Computed properties of CoNi2Ge6 (I4/mmm)

This crystal was built from CoNi2Si6 (I4/mmm; itself made from NiSi2 by substitution) by replacing Si by Ge.

Method
Structure relaxed by PBEsol in the program GPAW. Relaxed separately: the machine-learned potential SevenNet-0 and PW91 (VASP).

Computing times, on virtual CPUs of a shared server
Method | k-points | One run
PBEsol (GPAW) | 8×8×8 | 3.6 min on 8 CPUs
PW91 (VASP) | 8×8×8 | not given
r2SCAN+rVV10 (VASP) | 8×8×8 | not given
SevenNet-0 | n/a | under 1 s on 1 CPU
One run is the wall time to compute the 9-atom cell from scratch, at fixed geometry with those k-points, plus any analysis of its bands, orbitals and charges, which differs between methods.

The density of states is a broadened average over interpolated bands, and can be 20% or more from the value at the Fermi level itself. The properties listed below are for a state with no moment on Co or Ni.

Structure
The crystal is tetragonal (I4/mmm). Its primitive cell in POSCAR format:
CoNi2Ge6
1.0
0 -3.9934 0
-3.9934 0 0
1.9967 -1.9967 -8.417
Ge Co Ni
6 1 2
Direct
0.5818 0.9182 0.8364
0.4182 0.0818 0.1636
0.9182 0.5818 0.1636
0.75 0.75 0.5
0.25 0.25 0.5
0.0818 0.4182 0.8364
0 0 0
0.6671 0.3329 0.6658
0.3329 0.6671 0.3342

Properties
Property | Method and value
Formation energy (eV/atom) | PBEsol gives −0.243, SevenNet-0 gives −0.212, PW91 gives −0.169
Volume per atom (Å³) | PBEsol gives 14.91, SevenNet-0 gives 15.55, PW91 gives 15.73
Bulk modulus (GPa) | SevenNet-0 gives 104
Density of states at E_F (states/eV per atom) | PBEsol gives 0.33, PW91 gives 0.39

It has no band gap in PBEsol.

Stability
At 0 K, SevenNet-0 finds no imaginary vibration in a supercell of 36 atoms.